Relaxed structures: MnPS3

In a sheet of MnPS3, a fraction x of the P atoms was replaced by As. Every composition used one cell of 10 atoms with 2 of these sites, and the atoms and the in-plane lattice relaxed.

A sheet of MnPS3, spin-polarized, not the ground state, relaxed in PBEsol (GPAW):
10
Lattice="5.9215 -0.0022 0 -2.9588 5.1292 0 0 0 16.2352" pbc="T T F"
S 3.933 -0.001 6.533
S 0.995 1.722 6.533
S -1.965 3.406 6.533
P 0 0 7.018
Mn 2.961 1.708 8.118
Mn 0.001 3.419 8.118
P 0 0 9.217
S 1.989 -0.001 9.703
S -0.994 1.723 9.703
S 1.968 3.405 9.703

A sheet of Mn2AsPS6, spin-polarized, relaxed in PBEsol (GPAW):
10
Lattice="5.8942 -0.0022 0 -2.9452 5.1057 0 0 0 16.3031" pbc="T T F"
As 0 0 6.518
S 3.503 -0.001 6.906
S 1.197 2.071 6.906
S -1.75 3.034 6.906
Mn 2.948 1.7 8.257
Mn 0.001 3.403 8.257
P 0 0 8.907
S 1.946 -0.001 9.62
S -0.972 1.686 9.62
S 1.975 3.418 9.62

A sheet of MnAsS3, spin-polarized, not the ground state, unstable to distortion according to a learned potential, relaxed in PBEsol (GPAW):
10
Lattice="6.0385 -0.0023 0 -3.0173 5.2306 0 0 0 16.3636" pbc="T T F"
S 3.63 -0.001 6.814
S 1.205 2.086 6.814
S -1.814 3.144 6.814
As 0 0 6.926
Mn 3.02 1.742 8.182
Mn 0.001 3.486 8.182
As 0 0 9.438
S 2.409 -0.001 9.55
S -1.204 2.087 9.55
S 1.816 3.143 9.55
